Relaxed structures: HfTiSi4

In HfTiSi4 at 2.5 GPa, every Hf atom was replaced by Zr, Nb or Ta. Each began in the structure of HfTiSi4, and the atoms and the lattice relaxed at 2.5 GPa within its symmetry.

ZrTiSi4 (F222), at 2.5 GPa, relaxed in PBE (Quantum ESPRESSO):
{"group": "F222", "cell": {"a": 4.936, "b": 8.431, "c": 8.768}, "sites": [["Si", "8f", 0, 0.16, 0], ["Si", "8i", 0.25, 0.0935, 0.25], ["Ti", "4d", 0.25, 0.25, 0.75], ["Zr", "4b", 0, 0, 0.5]]}

NbTiSi4 (F222), at 2.5 GPa, relaxed in PBE (Quantum ESPRESSO):
{"group": "F222", "cell": {"a": 4.799, "b": 8.291, "c": 8.588}, "sites": [["Nb", "4b", 0, 0, 0.5], ["Si", "8f", 0, 0.1614, 0], ["Si", "8i", 0.25, 0.0946, 0.25], ["Ti", "4d", 0.25, 0.25, 0.75]]}

TaTiSi4 (F222), at 2.5 GPa, relaxed in PBE (Quantum ESPRESSO):
{"group": "F222", "cell": {"a": 4.794, "b": 8.286, "c": 8.581}, "sites": [["Si", "8f", 0, 0.1611, 0], ["Si", "8i", 0.25, 0.0953, 0.25], ["Ta", "4b", 0, 0, 0.5], ["Ti", "4d", 0.25, 0.25, 0.75]]}
